Relaxed structures: Zr2IBr5

In Zr2IBr5, one I atom in 4 was replaced by S or Te. All runs used one cell of 32 atoms, in which the atoms and the lattice relaxed.

Zr2IBr5 (Amm2), relaxed in r2SCAN+D3(BJ)-ATM:
{"group": "Amm2", "cell": {"a": 6.313, "b": 11.8, "c": 7.105}, "sites": [["Br", "2b", 0.5, 0, 0.6945], ["Br", "4d", 0, 0.1611, 0.8409], ["Br", "4e", 0.5, 0.1615, 0.145], ["I", "2a", 0, 0, 0.345], ["Zr", "4c", 0.2387, 0, 0.0012]]}

Zr2IBr5 (Amm2), relaxed in HSE06+D3(BJ):
{"group": "Amm2", "cell": {"a": 6.254, "b": 11.456, "c": 6.873}, "sites": [["Br", "2b", 0.5, 0, 0.6851], ["Br", "4d", 0, 0.1654, 0.8381], ["Br", "4e", 0.5, 0.1647, 0.15], ["I", "2a", 0, 0, 0.3519], ["Zr", "4c", 0.2385, 0, 0.0002]]}

S substituting for I in Zr2IBr5 (Amm2), 1 in 4, relaxed in r2SCAN+D3(BJ):
{"group": "Amm2", "cell": {"a": 11.693, "b": 12.548, "c": 14.01}, "sites": [["Br", "4c", 0.1591, 0, 0.5847], ["Br", "4c", 0.1617, 0, 0.0779], ["Br", "4c", 0.3368, 0, 0.3278], ["Br", "4c", 0.3385, 0, 0.8292], ["Br", "4d", 0, 0.2458, 0.1549], ["Br", "4e", 0.5, 0.2499, 0.4056], ["Br", "8f", 0.1647, 0.2498, 0.4241], ["Br", "8f", 0.3365, 0.25, 0.6751], ["I", "2a", 0, 0, 0.8259], ["I", "2b", 0.5, 0, 0.0758], ["I", "2b", 0.5, 0, 0.5757], ["S", "2a", 0, 0, 0.3567], ["Zr", "4d", 0, 0.1188, 0.494], ["Zr", "4d", 0, 0.1246, 0.999], ["Zr", "4e", 0.5, 0.1222, 0.2493], ["Zr", "4e", 0.5, 0.1225, 0.7488]]}

S substituting for I in Zr2IBr5 (Amm2), 1 in 4, relaxed in rVV10:
{"group": "Amm2", "cell": {"a": 11.595, "b": 12.655, "c": 13.856}, "sites": [["Br", "4c", 0.1628, 0, 0.5846], ["Br", "4c", 0.1644, 0, 0.0813], ["Br", "4c", 0.334, 0, 0.3293], ["Br", "4c", 0.3359, 0, 0.831], ["Br", "4d", 0, 0.2472, 0.1586], ["Br", "4e", 0.5, 0.2498, 0.4111], ["Br", "8f", 0.1687, 0.2496, 0.9222], ["Br", "8f", 0.3327, 0.25, 0.6724], ["I", "2a", 0, 0, 0.8232], ["I", "2b", 0.5, 0, 0.0734], ["I", "2b", 0.5, 0, 0.5733], ["S", "2a", 0, 0, 0.3514], ["Zr", "4d", 0, 0.1188, 0.4919], ["Zr", "4d", 0, 0.125, 0.9996], ["Zr", "4e", 0.5, 0.125, 0.2499], ["Zr", "4e", 0.5, 0.1254, 0.7494]]}

S substituting for I in Zr2IBr5 (Amm2), 1 in 4, relaxed in r2SCAN+D3(BJ)-ATM:
{"group": "Amm2", "cell": {"a": 11.741, "b": 12.548, "c": 14.091}, "sites": [["Br", "4c", 0.1587, 0, 0.5848], ["Br", "4c", 0.1614, 0, 0.077], ["Br", "4c", 0.3379, 0, 0.3274], ["Br", "4c", 0.3395, 0, 0.8288], ["Br", "4d", 0, 0.2454, 0.154], ["Br", "4e", 0.5, 0.2499, 0.4049], ["Br", "8f", 0.1643, 0.2497, 0.4245], ["Br", "8f", 0.337, 0.25, 0.6755], ["I", "2a", 0, 0, 0.8263], ["I", "2b", 0.5, 0, 0.0768], ["I", "2b", 0.5, 0, 0.5767], ["S", "2a", 0, 0, 0.3577], ["Zr", "4d", 0, 0.1186, 0.4943], ["Zr", "4d", 0, 0.1246, 0.9986], ["Zr", "4e", 0.5, 0.1228, 0.2492], ["Zr", "4e", 0.5, 0.1231, 0.7488]]}

S substituting for I in Zr2IBr5 (Amm2), 1 in 4, relaxed in HSE06+D3(BJ):
{"group": "Amm2", "cell": {"a": 11.414, "b": 12.451, "c": 13.606}, "sites": [["Br", "4c", 0.1615, 0, 0.5853], ["Br", "4c", 0.1634, 0, 0.0811], ["Br", "4c", 0.3324, 0, 0.3287], ["Br", "4c", 0.3344, 0, 0.8304], ["Br", "4d", 0, 0.2476, 0.1588], ["Br", "4e", 0.5, 0.25, 0.9089], ["Br", "8f", 0.1673, 0.2497, 0.9224], ["Br", "8f", 0.3347, 0.2499, 0.6728], ["I", "2a", 0, 0, 0.8244], ["I", "2b", 0.5, 0, 0.0724], ["I", "2b", 0.5, 0, 0.572], ["S", "2a", 0, 0, 0.353], ["Zr", "4d", 0, 0.1199, 0.4933], ["Zr", "4d", 0, 0.1255, 0.0002], ["Zr", "4e", 0.5, 0.1205, 0.2496], ["Zr", "4e", 0.5, 0.1207, 0.7489]]}

Te substituting for I in Zr2IBr5 (Amm2), 1 in 4, relaxed in r2SCAN+D3(BJ):
{"group": "Amm2", "cell": {"a": 11.704, "b": 12.584, "c": 14.135}, "sites": [["Br", "4c", 0.1577, 0, 0.583], ["Br", "4c", 0.1614, 0, 0.078], ["Br", "4c", 0.3384, 0, 0.329], ["Br", "4c", 0.3389, 0, 0.8296], ["Br", "4d", 0, 0.247, 0.1538], ["Br", "4e", 0.5, 0.25, 0.4049], ["Br", "8f", 0.1659, 0.2477, 0.9272], ["Br", "8f", 0.3365, 0.2499, 0.677], ["I", "2a", 0, 0, 0.8278], ["I", "2b", 0.5, 0, 0.0779], ["I", "2b", 0.5, 0, 0.5778], ["Te", "2a", 0, 0, 0.3301], ["Zr", "4d", 0, 0.121, 0.4939], ["Zr", "4d", 0, 0.1246, 0.9997], ["Zr", "4e", 0.5, 0.1222, 0.2499], ["Zr", "4e", 0.5, 0.1223, 0.7496]]}

Te substituting for I in Zr2IBr5 (Amm2), 1 in 4, relaxed in rVV10:
{"group": "Amm2", "cell": {"a": 11.598, "b": 12.686, "c": 14.002}, "sites": [["Br", "4c", 0.1615, 0, 0.584], ["Br", "4c", 0.1649, 0, 0.0795], ["Br", "4c", 0.3356, 0, 0.3307], ["Br", "4c", 0.3363, 0, 0.8312], ["Br", "4d", 0, 0.2472, 0.1575], ["Br", "4e", 0.5, 0.2499, 0.4101], ["Br", "8f", 0.17, 0.2477, 0.9253], ["Br", "8f", 0.3324, 0.25, 0.6745], ["I", "2a", 0, 0, 0.8243], ["I", "2b", 0.5, 0, 0.0756], ["I", "2b", 0.5, 0, 0.5756], ["Te", "2a", 0, 0, 0.3256], ["Zr", "4d", 0, 0.1209, 0.4932], ["Zr", "4d", 0, 0.125, 0.9994], ["Zr", "4e", 0.5, 0.1249, 0.2504], ["Zr", "4e", 0.5, 0.1253, 0.7502]]}

Te substituting for I in Zr2IBr5 (Amm2), 1 in 4, relaxed in r2SCAN+D3(BJ)-ATM:
{"group": "Amm2", "cell": {"a": 11.752, "b": 12.585, "c": 14.214}, "sites": [["Br", "4c", 0.1571, 0, 0.5827], ["Br", "4c", 0.1609, 0, 0.0777], ["Br", "4c", 0.3393, 0, 0.3285], ["Br", "4c", 0.3398, 0, 0.8291], ["Br", "4d", 0, 0.247, 0.153], ["Br", "4e", 0.5, 0.25, 0.9041], ["Br", "8f", 0.1655, 0.2476, 0.9277], ["Br", "8f", 0.337, 0.2499, 0.6773], ["I", "2a", 0, 0, 0.8285], ["I", "2b", 0.5, 0, 0.0788], ["I", "2b", 0.5, 0, 0.5787], ["Te", "2a", 0, 0, 0.3308], ["Zr", "4d", 0, 0.1209, 0.4939], ["Zr", "4d", 0, 0.1245, 0.9996], ["Zr", "4e", 0.5, 0.1227, 0.2499], ["Zr", "4e", 0.5, 0.1228, 0.7496]]}

Te substituting for I in Zr2IBr5 (Amm2), 1 in 4, relaxed in HSE06+D3(BJ):
{"group": "Amm2", "cell": {"a": 11.412, "b": 12.479, "c": 13.727}, "sites": [["Br", "4c", 0.1606, 0, 0.5845], ["Br", "4c", 0.1642, 0, 0.0795], ["Br", "4c", 0.3341, 0, 0.3301], ["Br", "4c", 0.3347, 0, 0.8307], ["Br", "4d", 0, 0.2479, 0.1581], ["Br", "4e", 0.5, 0.2499, 0.9081], ["Br", "8f", 0.1684, 0.2478, 0.9252], ["Br", "8f", 0.3344, 0.2499, 0.6747], ["I", "2a", 0, 0, 0.8258], ["I", "2b", 0.5, 0, 0.0743], ["I", "2b", 0.5, 0, 0.574], ["Te", "2a", 0, 0, 0.3275], ["Zr", "4d", 0, 0.1221, 0.4945], ["Zr", "4d", 0, 0.1256, 0.0005], ["Zr", "4e", 0.5, 0.1205, 0.7496], ["Zr", "4e", 0.5, 0.1205, 0.2501]]}
